Crystal record: BaSnTi2O6 (P4mm)

BaSnTi2O6 was built from BaSrTi2O6 (P4mm; itself made from BaTiO3 by substitution) by replacing Sr by Sn.

PBE: plane-wave DFT (GPAW), gave the structure
G0W0@PBE: many-body GW (VASP), at the PBE geometry
PBEsol+U: plane-wave DFT (VASP; U = 4.2 eV on Ti d), at the PBE geometry
SevenNet-0+D3(BJ): machine-learned potential, relaxed for itself

Computing times, on virtual CPUs of a shared server
Method | k-points | One run
PBE (GPAW) | 6×6×3 | 3.7 min on 2 CPUs
PBEsol+U (VASP) | 6×6×3 | not given
revTPSS (VASP) | 6×6×3 | not given
B3LYP (VASP) | 3×3×2 | not given
G0W0@PBE (VASP) | 3×3×1 | not given
SevenNet-0+D3(BJ) | n/a | under 1 s on 1 CPU
One run is the wall time to compute the 10-atom cell from scratch, at fixed geometry with those k-points, plus any analysis of its bands, orbitals and charges, which differs between methods.

The G0W0@PBE k-mesh misses a band edge, which was reached by a step of 0.37 eV along the PBE bands.

The crystal is tetragonal (P4mm). Its primitive cell in POSCAR format:
BaSnTi2O6
1.0
3.8792 0 0
0 3.8792 0
0 0 9.2049
O Ti Sn Ba
6 2 1 1
Direct
0 0.5 0.0276
0.5 0 0.0276
0 0 0.2741
0 0.5 0.5019
0.5 0 0.5019
0 0 0.7363
0 0 0.081
0 0 0.5441
0.5 0.5 0.3372
0.5 0.5 0.8282

Ba has 8 O at 2.67 to 2.87 Å; Ti has 5 O at 1.77 to 2.00 Å; Sn has 8 O at 2.46 to 2.80 Å.

At 0 K, SevenNet-0+D3(BJ) finds it unstable, with imaginary vibration at the zone centre (down to 111i cm⁻¹).

Band gap (eV): PBE gives 1.23, G0W0@PBE gives 2.87, PBEsol+U gives 1.79
Formation energy (eV/atom): PBE gives −2.635, SevenNet-0+D3(BJ) gives −2.773
Volume per atom (Å³): PBE gives 13.85, SevenNet-0+D3(BJ) gives 13.03
Harmonic-mean electron mass (m_e): PBE gives 0.881, PBEsol+U gives 0.959
Harmonic-mean hole mass (m_e): PBE gives 0.71, PBEsol+U gives 0.70

In PBE the gap is indirect; the valence edge is mainly O p and Sn s; the conduction edge is mainly Ti d.